Relaxed structures: ScInAlN3

A uniaxial stress strained ScInAlN3 along [110]. Positive strain is tensile. The atoms and the rest of the lattice relaxed, so that the only stress is the imposed one.

ScInAlN3 (I4mm), -1% uniaxial strain along [110], relaxed in PBEsol (VASP):
{"group": "Fmm2", "cell": {"a": 4.414, "b": 4.47, "c": 13.18}, "sites": [["Al", "4a", 0, 0, 0.3345], ["In", "4a", 0, 0, 0.6681], ["N", "4a", 0, 0, 0.1786], ["N", "4a", 0, 0, 0.4893], ["N", "4a", 0, 0, 0.8359], ["Sc", "4a", 0, 0, 0.9936]]}

ScInAlN3 (I4mm), +1% uniaxial strain along [110], relaxed in PBEsol (VASP):
{"group": "Fmm2", "cell": {"a": 4.448, "b": 4.503, "c": 13.097}, "sites": [["Al", "4a", 0, 0, 0.6655], ["In", "4a", 0, 0, 0.332], ["N", "4a", 0, 0, 0.1641], ["N", "4a", 0, 0, 0.5107], ["N", "4a", 0, 0, 0.8216], ["Sc", "4a", 0, 0, 0.0061]]}

ScInAlN3 (I4mm), +2% uniaxial strain along [110], relaxed in PBEsol (VASP):
{"group": "Fmm2", "cell": {"a": 4.438, "b": 4.548, "c": 13.059}, "sites": [["Al", "4a", 0, 0, 0.6655], ["In", "4a", 0, 0, 0.3321], ["N", "4a", 0, 0, 0.1642], ["N", "4a", 0, 0, 0.5107], ["N", "4a", 0, 0, 0.8217], ["Sc", "4a", 0, 0, 0.0059]]}

ScInAlN3 (I4mm), +2% uniaxial strain along [110], other dimensions held, relaxed in PBEsol (VASP):
{"group": "Fmm2", "cell": {"a": 4.459, "b": 4.548, "c": 13.137}, "sites": [["Al", "4a", 0, 0, 0.6655], ["In", "4a", 0, 0, 0.3319], ["N", "4a", 0, 0, 0.1641], ["N", "4a", 0, 0, 0.5108], ["N", "4a", 0, 0, 0.8213], ["Sc", "4a", 0, 0, 0.0064]]}
